Computed properties of Co2PtCuAl2 (P-4m2)

The starting structure is that of Al2Cu (P4/mmm), with half of the Cu replaced by Pt and half of the Al replaced by Co in one ordered arrangement.

How was it computed?
We optimised the atoms and lattice with plane-wave PBEsol in VASP, keeping the symmetry. We then ran SCAN (VASP) on the result. For comparison we relaxed it with the machine-learned potential MACE-MPA-0.

Computing times, on virtual CPUs of a shared server
Method | k-points | One run
PBEsol (VASP) | 10×10×8 | 2.8 min on 2 CPUs
SCAN (VASP) | 10×10×8 | 12 min on 4 CPUs
MACE-MPA-0 | n/a | under 1 s on 1 CPU
One run is the wall time to compute the 6-atom cell from scratch, at fixed geometry with those k-points, plus any analysis of its bands, orbitals and charges, which differs between methods.

A machine-learned potential finds that this structure, once disturbed, distorts and gains at least 172 meV per atom. The density of states is a broadened average over interpolated bands, and can be 20% or more from the value at the Fermi level itself. Bulk Co2PtCuAl2 was computed with parallel spins. At its relaxed geometry under PBEsol, the lower of two antiparallel starts ends about 25 meV per magnetic atom higher, and no other order was tried.

Where are the atoms?
The crystal is tetragonal (P-4m2). Its primitive cell in POSCAR format:
Co2PtCuAl2
1.0
4.137 0 0
0 4.137 0
0 0 5.3001
Al Co Cu Pt
2 2 1 1
Direct
0 0.5 0.2608
0.5 0 0.7392
0.5 0 0.2638
0 0.5 0.7362
0 0 0.5
0 0 0

What does the calculation predict?
Property | PBEsol | MACE-MPA-0 | SCAN
Formation energy (eV/atom) | 0.054 | 0.004 | n/a
Spin moment per atom (μB) | 0.47 | n/a | 0.65
Volume per atom (Å³) | 15.12 | 15.71 | n/a
Density of states at E_F (states/eV per atom) | 1.23 | n/a | 0.54

It has no band gap in PBEsol, and the states at the Fermi level are mainly Co d.

What is known of its stability?
At 0 K, MACE-MPA-0 finds it unstable, with imaginary vibration at the zone centre (down to 47i cm⁻¹). In PBEsol it is unstable against its elements.